Crystal record: AlGaPSb (Cc)

AlGaPSb was modelled from Al2PSb (I-42d) by replacing 50% of the Al by Ga in an ordered pattern.

How was it computed?
Structure relaxed by HSE06 in our DFT code. Relaxed separately: r2SCAN (our DFT code) and the machine-learned potential PET-OMAD-S+D3(BJ).

Computing times, on virtual CPUs of a shared AMD EPYC server
Method | k-points | One run
HSE06 (our DFT code) | 4×4×4 | 88 s on 2 CPUs
r2SCAN (our DFT code) | 6×6×6 | 2 min on 1 CPU
MS2 (VASP) | 6×6×6 | not given
DD-RSH-CAM (VASP) | 3×3×3 | not given
PET-OMAD-S+D3(BJ) | n/a | under 1 s on 1 CPU
One run is the wall time to compute the 8-atom cell from scratch, at fixed geometry with those k-points, plus any analysis of its bands, orbitals and charges, which differs between methods. One run of DD-RSH-CAM (VASP) leaves out the run for its permittivity. Semilocal runs correct the energies, forces and stresses of HSE06 (our DFT code) for a coarse k-mesh, and a single run's time leaves them out.

Spin-orbit coupling is left out of the properties listed below, though the crystal holds Sb. The formation energy's elemental references include orthorhombic P. The hardness isn't simulated, but is estimated as 0.151 times the shear modulus, by Teter's empirical rule. In tests on known covalent crystals, that was typically within 20% of the measured hardness, and at times 50% off. It leaves out the hardening of real samples by alloying, dopants and other defects.

What does the calculation predict?
Property | HSE06 | r2SCAN | PET-OMAD-S+D3(BJ)
Band gap (eV) | 1.78 | 1.45 | n/a
Formation energy (eV/atom) | −0.409 | −0.404 | −0.221
Volume per atom (Å³) | 24.37 | 24.36 | 23.33
Bulk modulus (GPa) | n/a | n/a | 69
Vickers hardness estimate (GPa) | n/a | n/a | 5.4
Harmonic-mean hole mass (m_e) | n/a | 0.23 | n/a

In HSE06 the gap is nearly direct.

What is known of its stability?
At 0 K, HSE06 finds no imaginary vibration at the zone centre.

Where are the atoms?
Monoclinic, Cc (No. 9), with a = 8.222 Å, b = 8.221 Å, c = 7.080 Å, β = 125.4°
Ga 4a (0.018, 0.143, 0.750)
Al 4a (0.481, 0.106, 0.750)
P 4a (0.375, 0.125, 0)
Sb 4a (0.375, 0.375, 0.500)

Al has 2 P at 2.39 and 2 Sb at 2.65 Å; Ga has 2 P at 2.39 to 2.40 and 2 Sb at 2.63 to 2.64 Å.